Relaxed structures: Zr6CuAs2

Films of Zr6CuAs2 with (10-10) faces were cut to different thicknesses. Each has the bulk's composition, and bare surfaces. Indices refer to the conventional cell of the ordered crystal (P-62m). The in-plane lattice was held at the bulk's, and all atoms relaxed.

Zr6CuAs2 (P-62m), relaxed in PBEsol:
{"group": "P-62m", "cell": {"a": 7.377, "c": 3.651}, "sites": [["As", "2d", "1/3", "2/3", 0.5], ["Cu", "1a", 0, 0, 0], ["Zr", "3f", 0, 0.4131, 0], ["Zr", "3g", 0, 0.7475, 0.5]]}

The (10-10) surface of Zr6CuAs2 (P-62m), 6.4 Å film, relaxed in r2SCAN:
9
Lattice="3.7012 0 0 0 7.4488 0 0 0 18.2793" pbc="T T F"
Zr 0 1.996 6.756
As 1.851 7.418 7.093
Zr 1.851 4.692 7.414
Zr 1.851 1.987 9.14
Cu 0 3.931 9.14
Zr 0 6.837 9.14
Zr 1.851 4.692 10.865
As 1.851 7.418 11.186
Zr 0 1.996 11.523

The (10-10) surface of Zr6CuAs2 (P-62m), 6.4 Å film, relaxed in PBEsol:
9
Lattice="3.6505 0 0 0 7.3775 0 0 0 18.2793" pbc="T T F"
Zr 0 2.002 6.777
As 1.825 7.349 7.111
Zr 1.825 4.647 7.409
Zr 1.825 1.952 9.14
Cu 0 3.882 9.14
Zr 0 6.745 9.14
Zr 1.825 4.647 10.87
As 1.825 7.349 11.169
Zr 0 2.002 11.503

The (10-10) surface of Zr6CuAs2 (P-62m), 12.8 Å film, relaxed in r2SCAN:
18
Lattice="3.7012 0 0 0 7.4488 0 0 0 24.6685" pbc="T T F"
Zr 0 1.933 6.757
As 1.851 7.367 7.138
Zr 1.851 4.644 7.367
Cu 0 3.845 9.007
Zr 1.851 1.929 9.15
Zr 0 6.836 9.209
Zr 1.851 4.701 10.693
As 1.851 0.041 11.303
Zr 0 2.223 11.773
Zr 0 5.948 12.895
As 1.851 3.766 13.365
Zr 1.851 0.976 13.975
Zr 0 3.111 15.459
Zr 1.851 5.653 15.518
Cu 0 0.121 15.662
Zr 1.851 0.92 17.301
As 1.851 3.642 17.53
Zr 0 5.658 17.912

The (10-10) surface of Zr6CuAs2 (P-62m), 12.8 Å film, relaxed in PBEsol:
18
Lattice="3.6505 0 0 0 7.3775 0 0 0 24.6685" pbc="T T F"
Zr 0 1.951 6.801
As 1.825 7.304 7.18
Zr 1.825 4.608 7.402
Cu 0 3.803 9.044
Zr 1.825 1.893 9.174
Zr 0 6.756 9.234
Zr 1.825 4.656 10.722
As 1.825 0.033 11.309
Zr 0 2.194 11.78
Zr 0 5.883 12.888
As 1.825 3.722 13.36
Zr 1.825 0.968 13.946
Zr 0 3.068 15.435
Zr 1.825 5.582 15.495
Cu 0 0.114 15.625
Zr 1.825 0.919 17.266
As 1.825 3.615 17.489
Zr 0 5.64 17.868

The (10-10) surface of Zr6CuAs2 (P-62m), 19.2 Å film, relaxed in r2SCAN:
27
Lattice="3.7012 0 0 0 7.4488 0 0 0 31.0578" pbc="T T F"
Zr 0 1.903 6.723
As 1.851 7.34 7.11
Zr 1.851 4.618 7.337
Cu 0 3.824 8.971
Zr 1.851 1.91 9.116
Zr 0 6.809 9.182
Zr 1.851 4.677 10.664
As 1.851 0.022 11.267
Zr 0 2.232 11.735
Zr 0 5.931 12.865
As 1.851 3.771 13.372
Zr 1.851 0.983 13.914
Cu 0 0.05 15.529
Zr 0 3.123 15.529
Zr 1.851 5.625 15.529
Zr 1.851 0.983 17.144
As 1.851 3.771 17.686
Zr 0 5.931 18.193
Zr 0 2.232 19.322
As 1.851 0.022 19.79
Zr 1.851 4.677 20.394
Zr 1.851 1.91 21.941
Zr 0 6.809 21.876
Cu 0 3.824 22.087
Zr 1.851 4.618 23.72
As 1.851 7.34 23.948
Zr 0 1.903 24.334

The (10-10) surface of Zr6CuAs2 (P-62m), 19.2 Å film, relaxed in PBEsol:
27
Lattice="3.6505 0 0 0 7.3775 0 0 0 31.0578" pbc="T T F"
Zr 0 1.922 6.794
As 1.825 7.279 7.182
Zr 1.825 4.583 7.397
Cu 0 3.784 9.036
Zr 1.825 1.877 9.169
Zr 0 6.732 9.236
Zr 1.825 4.636 10.721
As 1.825 0.017 11.302
Zr 0 2.204 11.775
Zr 0 5.869 12.886
As 1.825 3.73 13.392
Zr 1.825 0.975 13.916
Cu 0 0.047 15.529
Zr 0 3.095 15.529
Zr 1.825 5.555 15.529
Zr 1.825 0.975 17.141
As 1.825 3.73 17.666
Zr 0 5.869 18.172
Zr 0 2.204 19.283
As 1.825 0.017 19.756
Zr 1.825 4.636 20.337
Zr 0 6.732 21.822
Zr 1.825 1.877 21.889
Cu 0 3.784 22.022
Zr 1.825 4.583 23.661
As 1.825 7.279 23.876
Zr 0 1.922 24.264
